Relaxed structures: RbSiH3

Films of RbSiH3 were cut with (001), (010), (100) or (110) faces. Each has the bulk's composition, and bare surfaces. The in-plane lattice was held at the bulk's, and all atoms relaxed.

RbSiH3 (P21/m), relaxed in r2SCAN:
{"group": "P2_1/m", "cell": {"a": 4.943, "b": 5.514, "c": 7.107, "beta": 109.08}, "sites": [["H", "2e", 0.1303, 0.25, 0.8378], ["H", "4f", 0.3534, 0.0463, 0.659], ["Rb", "2e", 0.1122, 0.25, 0.2481], ["Si", "2e", 0.4289, 0.25, 0.8166]]}

RbSiH3 (P21/m), relaxed in PBEsol:
{"group": "P2_1/m", "cell": {"a": 4.854, "b": 5.366, "c": 6.965, "beta": 108.83}, "sites": [["H", "2e", 0.1192, 0.25, 0.8437], ["H", "4f", 0.3576, 0.0409, 0.6664], ["Rb", "2e", 0.1165, 0.25, 0.2551], ["Si", "2e", 0.4319, 0.25, 0.8308]]}

RbSiH3 (P21/m), relaxed in r2SCAN+D3(BJ):
{"group": "P2_1/m", "cell": {"a": 4.893, "b": 5.431, "c": 7.007, "beta": 108.94}, "sites": [["H", "2e", 0.1249, 0.25, 0.8373], ["H", "4f", 0.3527, 0.0434, 0.658], ["Rb", "2e", 0.1135, 0.25, 0.2495], ["Si", "2e", 0.4275, 0.25, 0.8178]]}

The (001) surface of RbSiH3 (P21/m), 13.2 Å film, relaxed in r2SCAN:
20
Lattice="4.9456 0 0 0 5.5118 0 0 0 24.1247" pbc="T T F"
H 1.073 1.378 6.488
Si 2.596 1.378 6.653
Rb 0.083 4.134 6.951
H 2.549 0.263 7.723
H 2.549 2.493 7.723
H 4.712 3.011 9.725
H 4.712 5.257 9.725
Rb 2.272 1.378 10.433
Si 4.689 4.134 10.781
H 1.266 4.134 10.947
H 3.313 1.378 13.178
Si 4.836 1.378 13.343
Rb 2.308 4.134 13.692
H 4.813 0.255 14.4
H 4.813 2.501 14.4
H 2.031 3.019 16.402
H 2.031 5.249 16.402
Rb 4.497 1.378 17.174
Si 1.983 4.134 17.472
H 3.506 4.134 17.637

The (001) surface of RbSiH3 (P21/m), 13.2 Å film, relaxed in PBEsol:
20
Lattice="4.8542 0 0 0 5.3662 0 0 0 24.1247" pbc="T T F"
H 1.093 1.342 6.401
Si 2.611 1.342 6.696
Rb 0.085 4.025 7.057
H 2.457 0.227 7.777
H 2.457 2.456 7.777
H 4.618 2.902 9.811
H 4.618 5.147 9.811
Rb 2.239 1.342 10.431
Si 4.62 4.025 10.893
H 1.311 4.025 10.99
H 3.184 1.342 13.135
Si 4.73 1.342 13.232
Rb 2.256 4.025 13.694
H 4.731 0.219 14.314
H 4.731 2.464 14.314
H 2.038 2.911 16.348
H 2.038 5.139 16.348
Rb 4.41 1.342 17.068
Si 1.884 4.025 17.429
H 3.402 4.025 17.724

The (001) surface of RbSiH3 (P21/m), 13.2 Å film, relaxed in r2SCAN+D3(BJ):
20
Lattice="4.8941 0 0 0 5.4313 0 0 0 24.1247" pbc="T T F"
H 1.026 1.358 6.568
Si 2.551 1.358 6.7
Rb 0.076 4.073 6.993
H 2.524 0.244 7.769
H 2.524 2.471 7.769
H 4.664 2.951 9.744
H 4.664 5.195 9.744
Rb 2.253 1.358 10.449
Si 4.65 4.073 10.801
H 1.28 4.073 10.95
H 3.253 1.358 13.175
Si 4.776 1.358 13.324
Rb 2.279 4.073 13.676
H 4.762 0.236 14.381
H 4.762 2.48 14.381
H 2.008 2.96 16.355
H 2.008 5.187 16.355
Rb 4.456 1.358 17.132
Si 1.981 4.073 17.425
H 3.507 4.073 17.557

The (001) surface of RbSiH3 (P21/m), 13.2 Å film, relaxed in HSE06:
20
Lattice="4.9804 0 0 0 5.5751 0 0 0 24.1247" pbc="T T F"
H 1.251 1.394 6.116
Si 2.693 1.394 6.623
Rb 0.059 4.181 6.923
H 2.426 0.278 7.662
H 2.426 2.51 7.662
H 4.703 3.059 9.737
H 4.703 5.304 9.737
Rb 2.263 1.394 10.412
Si 4.691 4.181 10.795
H 1.235 4.181 10.953
H 3.377 1.394 13.172
Si 4.902 1.394 13.329
Rb 2.35 4.181 13.713
H 4.889 0.271 14.388
H 4.889 2.517 14.388
H 2.186 3.065 16.463
H 2.186 5.297 16.463
Rb 4.553 1.394 17.202
Si 1.919 4.181 17.501
H 3.361 4.181 18.009

The (010) surface of RbSiH3 (P21/m), 13.4 Å film, relaxed in r2SCAN:
25
Lattice="7.1076 -0.0131 0 -1.6074 4.6771 0 0 0 25.9748" pbc="T T F"
H 4.064 1.722 6.375
Si 5.153 1.925 7.43
Rb 1.552 0.502 7.532
H 5.581 0.45 7.466
H 4.193 1.764 8.625
H 1.427 3.037 9.108
Si 0.453 2.65 10.243
H -0.249 4.01 10.223
Rb 3.941 4.166 10.225
H 1.437 3.072 11.355
H 4.158 1.67 11.864
Rb 1.622 0.53 12.987
H 5.767 0.595 12.987
Si 5.162 2.003 12.987
H 4.158 1.67 14.11
H 1.437 3.072 14.62
Si 0.453 2.65 15.732
Rb 3.941 4.166 15.75
H -0.249 4.01 15.752
H 1.427 3.037 16.867
H 4.193 1.764 17.349
Rb 1.552 0.502 18.443
H 5.581 0.45 18.509
Si 5.153 1.925 18.545
H 4.064 1.722 19.6

The (010) surface of RbSiH3 (P21/m), 13.4 Å film, relaxed in PBEsol:
25
Lattice="6.9652 -0.0003 0 -1.5669 4.5944 0 0 0 25.9748" pbc="T T F"
H 4.033 1.735 6.508
H 5.542 0.446 7.607
Si 5.095 1.932 7.612
Rb 1.543 0.511 7.658
H 4.085 1.7 8.769
H 1.344 2.946 9.178
Si 0.338 2.592 10.322
H -0.289 4.008 10.298
Rb 3.823 4.075 10.303
H 1.369 2.994 11.425
H 4.129 1.667 11.866
Rb 1.634 0.549 12.987
H 5.717 0.541 12.987
Si 5.165 1.989 12.987
H 4.129 1.667 14.109
H 1.369 2.994 14.55
Si 0.338 2.592 15.653
H -0.289 4.008 15.677
Rb 3.823 4.075 15.672
H 1.344 2.946 16.797
H 4.085 1.7 17.206
Rb 1.543 0.511 18.316
H 5.542 0.446 18.368
Si 5.095 1.932 18.362
H 4.033 1.735 19.467

The (010) surface of RbSiH3 (P21/m), 13.4 Å film, relaxed in r2SCAN+D3(BJ):
25
Lattice="7.0045 -0.0069 0 -1.5801 4.632 0 0 0 25.9748" pbc="T T F"
H 4.002 1.728 6.406
H 5.489 0.424 7.499
Si 5.085 1.905 7.471
Rb 1.542 0.501 7.564
H 4.115 1.75 8.657
H 1.419 2.999 9.141
H -0.239 4.003 10.249
Si 0.438 2.632 10.276
Rb 3.885 4.128 10.255
H 1.428 3.043 11.386
H 4.093 1.661 11.865
Rb 1.608 0.532 12.987
H 5.688 0.571 12.987
Si 5.1 1.985 12.987
H 4.093 1.661 14.109
H 1.428 3.043 14.589
Si 0.438 2.632 15.699
H -0.239 4.003 15.726
Rb 3.885 4.128 15.72
H 1.419 2.999 16.834
H 4.115 1.75 17.318
Rb 1.542 0.501 18.411
H 5.489 0.424 18.476
Si 5.085 1.905 18.504
H 4.002 1.728 19.569

The (010) surface of RbSiH3 (P21/m), 13.4 Å film, relaxed in HSE06:
25
Lattice="7.1837 -0.033 0 -1.6376 4.7036 0 0 0 25.9748" pbc="T T F"
H 4.115 1.712 6.344
H 5.658 0.471 7.439
Si 5.205 1.938 7.395
Rb 1.557 0.488 7.497
H 4.252 1.775 8.597
H 1.413 3.034 9.078
Si 0.441 2.641 10.214
H -0.274 3.994 10.199
Rb 3.959 4.182 10.202
H 1.428 3.064 11.324
H 4.216 1.68 11.865
Rb 1.639 0.519 12.987
H 5.834 0.609 12.987
Si 5.221 2.015 12.987
H 4.216 1.68 14.11
H 1.428 3.064 14.65
Si 0.441 2.641 15.76
H -0.274 3.994 15.776
Rb 3.959 4.182 15.773
H 1.413 3.034 16.896
H 4.252 1.775 17.378
Rb 1.557 0.488 18.478
H 5.658 0.471 18.536
Si 5.205 1.938 18.58
H 4.115 1.712 19.631

The (100) surface of RbSiH3 (P21/m), 13.8 Å film, relaxed in r2SCAN:
30
Lattice="5.5118 0 0 0 7.1076 0 0 0 26.1571" pbc="T T F"
H 0.243 5.914 6.617
H 2.512 5.914 6.617
Si 1.378 6.832 7.074
Rb 1.378 3.319 7.882
H 1.378 6.237 8.502
H 4.134 2.857 8.999
Rb 4.134 7.03 9.088
H 3.018 4.473 10.074
H 5.25 4.473 10.074
Si 4.134 3.464 10.413
Si 1.378 1.247 11.125
H 0.259 0.233 11.456
H 2.497 0.233 11.456
H 1.378 1.833 12.545
Rb 1.378 4.784 12.511
Rb 4.134 1.611 13.646
H 4.134 4.562 13.613
H 3.015 6.162 14.701
H 5.253 6.162 14.701
Si 4.134 5.148 15.032
Si 1.378 2.931 15.744
H 0.262 1.922 16.083
H 2.494 1.922 16.083
Rb 1.378 6.472 17.069
H 1.378 3.538 17.158
H 4.134 0.158 17.655
Rb 4.134 3.076 18.275
Si 4.134 6.671 19.083
H 2.999 0.481 19.54
H 5.268 0.481 19.54

The (100) surface of RbSiH3 (P21/m), 13.8 Å film, relaxed in PBEsol:
30
Lattice="5.3662 0 0 0 6.9652 0 0 0 26.1571" pbc="T T F"
H 0.201 5.806 6.683
H 2.482 5.806 6.683
Si 1.342 6.733 7.15
Rb 1.342 3.269 7.929
H 1.342 6.101 8.58
H 4.025 2.756 9.033
Rb 4.025 6.867 9.151
H 2.906 4.368 10.122
H 5.143 4.368 10.122
Si 4.025 3.338 10.471
Si 1.342 1.3 11.126
H 0.223 0.264 11.467
H 2.46 0.264 11.467
Rb 1.342 4.728 12.507
H 1.342 1.863 12.573
Rb 4.025 1.539 13.65
H 4.025 4.403 13.584
H 2.906 6.003 14.69
H 5.143 6.003 14.69
Si 4.025 4.967 15.031
Si 1.342 2.929 15.686
H 0.223 1.899 16.035
H 2.46 1.899 16.035
Rb 1.342 6.365 17.007
H 1.342 3.511 17.124
H 4.025 0.166 17.577
Rb 4.025 2.998 18.228
Si 4.025 6.499 19.007
H 2.884 0.461 19.474
H 5.165 0.461 19.474

The (100) surface of RbSiH3 (P21/m), 13.8 Å film, relaxed in r2SCAN+D3(BJ):
30
Lattice="5.4313 0 0 0 7.0045 0 0 0 26.1571" pbc="T T F"
H 0.223 5.823 6.612
H 2.493 5.823 6.612
Si 1.358 6.744 7.059
Rb 1.358 3.279 7.889
H 1.358 6.16 8.491
H 4.073 2.822 9.013
Rb 4.073 6.935 9.096
H 2.958 4.428 10.095
H 5.189 4.428 10.095
Si 4.073 3.419 10.429
Si 1.358 1.235 11.13
H 0.24 0.221 11.461
H 2.475 0.221 11.461
H 1.358 1.817 12.549
Rb 1.358 4.726 12.52
Rb 4.073 1.577 13.637
H 4.073 4.486 13.608
H 2.956 6.081 14.696
H 5.191 6.081 14.696
Si 4.073 5.067 15.027
Si 1.358 2.883 15.728
H 0.242 1.874 16.062
H 2.473 1.874 16.062
H 1.358 3.48 17.144
Rb 1.358 6.372 17.062
H 4.073 0.142 17.666
Rb 4.073 3.023 18.268
Si 4.073 6.563 19.098
H 2.938 0.479 19.545
H 5.208 0.479 19.545

The (100) surface of RbSiH3 (P21/m), 13.8 Å film, relaxed in HSE06:
30
Lattice="5.5751 0 0 0 7.1837 0 0 0 26.1571" pbc="T T F"
H 0.257 6.009 6.582
H 2.531 6.009 6.582
Si 1.394 6.91 7.068
Rb 1.394 3.34 7.866
H 1.394 6.283 8.484
H 4.181 2.873 8.998
Rb 4.181 7.095 9.068
H 3.065 4.498 10.068
H 5.298 4.498 10.068
Si 4.181 3.489 10.41
Si 1.394 1.267 11.102
H 0.275 0.252 11.433
H 2.513 0.252 11.433
H 1.394 1.856 12.522
Rb 1.394 4.834 12.516
Rb 4.181 1.629 13.641
H 4.181 4.607 13.635
H 3.063 6.211 14.724
H 5.3 6.211 14.724
Si 4.181 5.196 15.055
Si 1.394 2.974 15.747
H 0.277 1.966 16.089
H 2.51 1.966 16.089
Rb 1.394 6.552 17.089
H 1.394 3.59 17.159
H 4.181 0.181 17.673
Rb 4.181 3.123 18.291
Si 4.181 6.737 19.089
H 3.044 0.454 19.575
H 5.318 0.454 19.575

The (110) surface of RbSiH3 (P21/m), 14.0 Å film, relaxed in r2SCAN:
40
Lattice="7.1076 -0.0085 0 -1.6074 7.2287 0 0 0 25.6797" pbc="T T F"
H 4.066 3.168 6.463
Si 5.048 4.298 6.838
Rb 5.52 0.535 7.089
H 1.352 0.684 7.052
H 1.373 6.357 7.154
H 5.748 3.409 7.889
H 4.092 4.871 7.911
Rb 1.563 3.493 8.012
Si 0.347 6.986 8.114
H 2.945 0.828 8.625
H 5.71 0.278 9.972
Si 6.709 1.367 10.425
Rb 5.512 4.842 10.55
H 1.339 4.809 10.644
H 2.971 3.281 10.699
H 5.71 1.987 11.426
Rb 3.172 0.413 11.546
H 0.241 0.47 11.481
Si 1.978 3.903 11.703
H 2.977 4.988 12.158
H 5.718 4.452 13.522
Si -0.391 5.545 13.977
Rb 0.023 1.806 14.133
H 2.954 1.75 14.199
H 4.592 0.225 14.253
H 0.249 4.639 15.035
H 5.724 6.159 14.981
Rb 3.183 4.598 15.13
Si 3.594 0.844 15.255
H 4.593 1.933 15.708
H 0.25 1.392 17.055
Si 1.24 2.462 17.566
Rb 0.025 5.956 17.667
H 4.603 4.569 17.769
H 2.947 6.031 17.791
H 0.214 3.091 18.525
H 1.842 1.536 18.628
Rb 4.783 1.676 18.591
Si 3.647 5.142 18.842
H 4.63 6.272 19.216

The (110) surface of RbSiH3 (P21/m), 14.0 Å film, relaxed in PBEsol:
40
Lattice="6.9652 -0.0002 0 -1.5669 7.0643 0 0 0 25.6797" pbc="T T F"
H 4.105 3.195 6.521
Si 5.078 4.31 7.022
H 1.257 0.688 7.137
Rb 5.349 0.568 7.222
H 1.302 6.174 7.275
H 5.678 3.346 8.094
Rb 1.582 3.424 8.08
H 4.028 4.827 8.052
Si 0.257 6.818 8.23
H 2.846 0.831 8.726
H 5.639 0.279 10.002
Si -0.295 1.358 10.465
H 1.264 4.74 10.634
Rb 5.373 4.736 10.642
H 2.872 3.175 10.731
H 5.641 1.982 11.459
H 0.289 0.422 11.552
Rb 3.15 0.421 11.555
Si 1.847 3.806 11.724
H 2.877 4.881 12.189
H 5.655 4.356 13.49
Si -0.281 5.432 13.956
Rb -0.017 1.753 14.125
H 2.845 1.752 14.128
H 4.458 0.191 14.221
H -1.306 6.062 14.948
H 0.303 4.498 15.045
Rb 3.158 4.502 15.038
Si 3.428 0.816 15.215
H 4.46 1.894 15.678
H 0.288 1.343 16.953
Si 1.31 2.42 17.45
H 4.503 4.411 17.628
Rb -0.016 5.814 17.6
H 2.854 5.891 17.585
H 0.265 3.064 18.404
H 1.876 1.485 18.543
Rb 4.749 1.605 18.457
Si 3.453 4.928 18.658
H 4.426 6.042 19.158

The (110) surface of RbSiH3 (P21/m), 14.0 Å film, relaxed in r2SCAN+D3(BJ):
40
Lattice="7.0045 -0.0045 0 -1.5801 7.1383 0 0 0 25.6797" pbc="T T F"
H 4.023 3.132 6.498
Si 5.01 4.252 6.89
Rb 5.45 0.537 7.114
H 1.351 0.679 7.081
H 1.379 6.251 7.206
H 5.69 3.35 7.941
H 4.049 4.823 7.957
Rb 1.56 3.442 8.053
Si 0.352 6.892 8.154
H 2.928 0.818 8.666
H 5.624 0.266 9.983
Si 6.626 1.346 10.449
H 1.328 4.767 10.644
Rb 5.435 4.78 10.578
H 2.942 3.227 10.718
H 5.622 1.969 11.442
H 0.239 0.438 11.512
Rb 3.137 0.41 11.559
Si 1.944 3.858 11.711
H 2.947 4.934 12.173
H 5.627 4.394 13.506
Si -0.375 5.474 13.969
Rb 0.013 1.784 14.121
H 4.533 0.221 14.238
H 2.911 1.756 14.168
H 0.242 4.565 15.035
H 5.632 6.101 14.962
Rb 3.14 4.548 15.101
Si 3.529 0.844 15.23
H 4.53 1.923 15.696
H 0.222 1.376 17.014
Si 1.217 2.44 17.526
Rb 0.009 5.89 17.627
H 4.525 4.505 17.723
H 2.884 5.977 17.739
H 0.19 3.082 18.473
H 1.799 1.515 18.599
Rb 4.704 1.653 18.566
Si 3.565 5.075 18.79
H 4.551 6.195 19.181
